Relaxed structures: Ba4Pt

In Ba4Pt, every Ba atom was replaced by Ca, Sr, La or Eu. Each began in the structure of Ba4Pt, and the atoms and the lattice relaxed within its symmetry.

Ba4Pt (P2/m), relaxed in GAM (VASP):
{"group": "P2/m", "cell": {"a": 7.61, "b": 4.711, "c": 7.894, "beta": 90.13}, "sites": [["Ba", "2m", 0.2528, 0, 0.6807], ["Ba", "2n", 0.2323, 0.5, 0.1701], ["Pt", "1a", 0, 0, 0]]}

Ba4Pt (P2/m), relaxed in r2SCAN (our DFT code):
{"group": "P2/m", "cell": {"a": 7.585, "b": 4.665, "c": 7.753, "beta": 90.75}, "sites": [["Ba", "2m", 0.2552, 0, 0.6938], ["Ba", "2n", 0.2172, 0.5, 0.1727], ["Pt", "1a", 0, 0, 0]]}

Ba4Pt (P2/m), relaxed in HSE06 (our DFT code):
{"group": "P2/m", "cell": {"a": 7.59, "b": 4.697, "c": 7.794, "beta": 90.59}, "sites": [["Ba", "2m", 0.2549, 0, 0.6945], ["Ba", "2n", 0.2165, 0.5, 0.1714], ["Pt", "1a", 0, 0, 0]]}

Ba4Pt (P2/m), relaxed in HISS (our DFT code):
{"group": "P2/m", "cell": {"a": 7.611, "b": 4.71, "c": 7.813, "beta": 90.51}, "sites": [["Ba", "2m", 0.2558, 0, 0.6944], ["Ba", "2n", 0.2161, 0.5, 0.1718], ["Pt", "1a", 0, 0, 0]]}

Ba4Pt (P2/m), relaxed in rev-vdW-DF2 (CP2K):
{"group": "P2/m", "cell": {"a": 7.474, "b": 4.637, "c": 7.718, "beta": 91.02}, "sites": [["Ba", "2m", 0.2524, 0, 0.6854], ["Ba", "2n", 0.2274, 0.5, 0.1708], ["Pt", "1a", 0, 0, 0]]}

Ca4Pt (P2/m), relaxed in GAM (VASP):
{"group": "P2/m", "cell": {"a": 6.609, "b": 4.099, "c": 6.818, "beta": 91.29}, "sites": [["Ca", "2m", 0.2523, 0, 0.6655], ["Ca", "2n", 0.2553, 0.5, 0.176], ["Pt", "1a", 0, 0, 0]]}

Ca4Pt (P2/m), relaxed in r2SCAN (our DFT code):
{"group": "P2/m", "cell": {"a": 6.57, "b": 4.22, "c": 6.668, "beta": 93.0}, "sites": [["Ca", "2m", 0.2579, 0, 0.6831], ["Ca", "2n", 0.2324, 0.5, 0.1788], ["Pt", "1a", 0, 0, 0]]}

Ca4Pt (P2/m), relaxed in HSE06 (our DFT code):
{"group": "P2/m", "cell": {"a": 6.605, "b": 4.194, "c": 6.783, "beta": 91.58}, "sites": [["Ca", "2m", 0.2556, 0, 0.6769], ["Ca", "2n", 0.2359, 0.5, 0.1726], ["Pt", "1a", 0, 0, 0]]}

Ca4Pt (P2/m), relaxed in HISS (our DFT code):
{"group": "P2/m", "cell": {"a": 6.653, "b": 4.188, "c": 6.852, "beta": 91.28}, "sites": [["Ca", "2m", 0.2545, 0, 0.6771], ["Ca", "2n", 0.2353, 0.5, 0.1711], ["Pt", "1a", 0, 0, 0]]}

Sr4Pt (P2/m), relaxed in GAM (VASP):
{"group": "P2/m", "cell": {"a": 7.11, "b": 4.427, "c": 7.375, "beta": 90.83}, "sites": [["Pt", "1a", 0, 0, 0], ["Sr", "2m", 0.2533, 0, 0.6727], ["Sr", "2n", 0.2436, 0.5, 0.1732]]}

Sr4Pt (P2/m), relaxed in HSE06 (our DFT code):
{"group": "P2/m", "cell": {"a": 7.128, "b": 4.461, "c": 7.355, "beta": 90.23}, "sites": [["Pt", "1a", 0, 0, 0], ["Sr", "2m", 0.2562, 0, 0.6838], ["Sr", "2n", 0.225, 0.5, 0.1695]]}

Sr4Pt (P2/m), relaxed in HISS (our DFT code):
{"group": "P2/m", "cell": {"a": 7.16, "b": 4.473, "c": 7.38, "beta": 90.19}, "sites": [["Pt", "1a", 0, 0, 0], ["Sr", "2m", 0.2564, 0, 0.6841], ["Sr", "2n", 0.2242, 0.5, 0.1692]]}

Sr4Pt (P2/m), relaxed in rev-vdW-DF2 (CP2K):
{"group": "P2/m", "cell": {"a": 7.04, "b": 4.434, "c": 7.276, "beta": 90.91}, "sites": [["Pt", "1a", 0, 0, 0], ["Sr", "2m", 0.2552, 0, 0.6802], ["Sr", "2n", 0.2307, 0.5, 0.1713]]}

La4Pt (P2/m), relaxed in GAM (VASP):
{"group": "P2/m", "cell": {"a": 6.697, "b": 4.075, "c": 7.009, "beta": 90.91}, "sites": [["La", "2m", 0.2506, 0, 0.654], ["La", "2n", 0.2763, 0.5, 0.1761], ["Pt", "1a", 0, 0, 0]]}

La4Pt (P2/m), relaxed in r2SCAN (our DFT code):
{"group": "P2/m", "cell": {"a": 6.516, "b": 4.117, "c": 6.691, "beta": 90.62}, "sites": [["La", "2m", 0.2732, 0, 0.646], ["La", "2n", 0.2529, 0.5, 0.1769], ["Pt", "1a", 0, 0, 0]]}

La4Pt (P2/m), relaxed in HSE06 (our DFT code):
{"group": "P2/m", "cell": {"a": 6.496, "b": 4.137, "c": 6.855, "beta": 90.03}, "sites": [["La", "2m", 0.2771, 0, 0.6451], ["La", "2n", 0.2408, 0.5, 0.1765], ["Pt", "1a", 0, 0, 0]]}

La4Pt (P2/m), relaxed in HISS (our DFT code) (doubtful: it relaxed to a cell whose proportions differ from the given one's by over 8%):
{"group": "P2/m", "cell": {"a": 6.501, "b": 4.17, "c": 6.935, "beta": 90.2}, "sites": [["La", "2m", 0.2734, 0, 0.3559], ["La", "2n", 0.2366, 0.5, 0.823], ["Pt", "1a", 0, 0, 0]]}

Eu4Pt (P2/m), spin-polarized, relaxed in HSE06 (our DFT code):
{"group": "P2/m", "cell": {"a": 6.996, "b": 4.375, "c": 7.071, "beta": 93.19}, "sites": [["Eu", "2m", 0.2565, 0, 0.686], ["Eu", "2n", 0.2293, 0.5, 0.182], ["Pt", "1a", 0, 0, 0]]}

Sr4Pt (P2/m), held on the lattice of Ba4Pt, relaxed in PBEsol (our DFT code):
{"group": "P2/m", "cell": {"a": 7.344, "b": 4.546, "c": 7.562, "beta": 91.04}, "sites": [["Pt", "1a", 0, 0, 0], ["Sr", "2m", 0.2493, 0, 0.6976], ["Sr", "2n", 0.2124, 0.5, 0.1661]]}

Sr4Pt (P2/m), held on the lattice of Ba4Pt, relaxed in GAM (VASP):
{"group": "P2/m", "cell": {"a": 7.611, "b": 4.708, "c": 7.898, "beta": 90.09}, "sites": [["Pt", "1a", 0, 0, 0], ["Sr", "2m", 0.2497, 0, 0.6854], ["Sr", "2n", 0.2237, 0.5, 0.1652]]}

Sr4Pt (P2/m), held on the lattice of Ba4Pt, relaxed in r2SCAN (our DFT code):
{"group": "P2/m", "cell": {"a": 7.575, "b": 4.671, "c": 7.75, "beta": 90.87}, "sites": [["Pt", "1a", 0, 0, 0], ["Sr", "2m", 0.2504, 0, 0.704], ["Sr", "2n", 0.2051, 0.5, 0.1665]]}

Sr4Pt (P2/m), held on the lattice of Ba4Pt, relaxed in HSE06 (our DFT code):
{"group": "P2/m", "cell": {"a": 7.585, "b": 4.701, "c": 7.793, "beta": 90.67}, "sites": [["Pt", "1a", 0, 0, 0], ["Sr", "2m", 0.2492, 0, 0.7036], ["Sr", "2n", 0.205, 0.5, 0.1636]]}

Sr4Pt (P2/m), held on the lattice of Ba4Pt, relaxed in HISS (our DFT code):
{"group": "P2/m", "cell": {"a": 7.605, "b": 4.714, "c": 7.812, "beta": 90.59}, "sites": [["Pt", "1a", 0, 0, 0], ["Sr", "2m", 0.2498, 0, 0.7035], ["Sr", "2n", 0.2045, 0.5, 0.1636]]}
